Relaxed structures: Cd3HgZn2S6

In Cd3HgZn2S6, every S atom was replaced by Se or Te. Each began in the structure of Cd3HgZn2S6, and the atoms and the lattice relaxed within its symmetry.

Cd3HgZn2Se6 (Cm), relaxed in PBE (VASP):
{"group": "Cm", "cell": {"a": 15.873, "b": 4.27, "c": 10.231, "beta": 105.74}, "sites": [["Cd", "2a", 0.0577, 0, 0.6044], ["Cd", "2a", 0.2184, 0.5, 0.947], ["Cd", "2a", 0.3864, 0, 0.2843], ["Hg", "2a", 0.4454, 0, 0.8882], ["Se", "2a", 0.099, 0.5, 0.089], ["Se", "2a", 0.1598, 0.5, 0.6766], ["Se", "2a", 0.2577, 0, 0.4105], ["Se", "2a", 0.3184, 0, 0.0171], ["Se", "2a", 0.424, 0.5, 0.7188], ["Se", "2a", 0.4907, 0.5, 0.3377], ["Zn", "2a", 0.1134, 0, 0.228], ["Zn", "2a", 0.2752, 0.5, 0.5523]]}

Cd3HgZn2Te6 (Cm), relaxed in PBE (VASP):
{"group": "Cm", "cell": {"a": 16.997, "b": 4.568, "c": 10.938, "beta": 105.9}, "sites": [["Cd", "2a", 0.0568, 0, 0.606], ["Cd", "2a", 0.2186, 0.5, 0.9467], ["Cd", "2a", 0.3866, 0, 0.2833], ["Hg", "2a", 0.445, 0, 0.8885], ["Te", "2a", 0.0985, 0.5, 0.0856], ["Te", "2a", 0.1587, 0.5, 0.6767], ["Te", "2a", 0.2589, 0, 0.4096], ["Te", "2a", 0.3186, 0, 0.016], ["Te", "2a", 0.4251, 0.5, 0.7227], ["Te", "2a", 0.4903, 0.5, 0.3389], ["Zn", "2a", 0.1132, 0, 0.2269], ["Zn", "2a", 0.2757, 0.5, 0.5531]]}

Cd3HgZn2Se6 (Cm), held on the lattice of Cd3HgZn2S6, relaxed in r2SCAN (VASP):
{"group": "Cm", "cell": {"a": 15.007, "b": 4.028, "c": 9.68, "beta": 105.71}, "sites": [["Cd", "2a", 0.0414, 0, 0.5891], ["Cd", "2a", 0.2179, 0.5, 0.9299], ["Cd", "2a", 0.3762, 0, 0.2771], ["Hg", "2a", 0.4648, 0, 0.9074], ["Se", "2a", 0.1159, 0.5, 0.1042], ["Se", "2a", 0.1476, 0.5, 0.6633], ["Se", "2a", 0.2606, 0, 0.4252], ["Se", "2a", 0.3206, 0, 0.0057], ["Se", "2a", 0.4225, 0.5, 0.7313], ["Se", "2a", 0.4847, 0.5, 0.3187], ["Zn", "2a", 0.1195, 0, 0.2381], ["Zn", "2a", 0.2744, 0.5, 0.564]]}

Cd3HgZn2Se6 (Cm), held on the lattice of Cd3HgZn2S6, relaxed in PBE (VASP):
{"group": "Cm", "cell": {"a": 15.138, "b": 4.072, "c": 9.767, "beta": 105.63}, "sites": [["Cd", "2a", 0.055, 0, 0.5999], ["Cd", "2a", 0.2191, 0.5, 0.9451], ["Cd", "2a", 0.3837, 0, 0.2897], ["Hg", "2a", 0.4494, 0, 0.8903], ["Se", "2a", 0.1017, 0.5, 0.0912], ["Se", "2a", 0.1584, 0.5, 0.676], ["Se", "2a", 0.2556, 0, 0.4143], ["Se", "2a", 0.3209, 0, 0.0189], ["Se", "2a", 0.4232, 0.5, 0.718], ["Se", "2a", 0.4897, 0.5, 0.3311], ["Zn", "2a", 0.115, 0, 0.2262], ["Zn", "2a", 0.2744, 0.5, 0.5532]]}
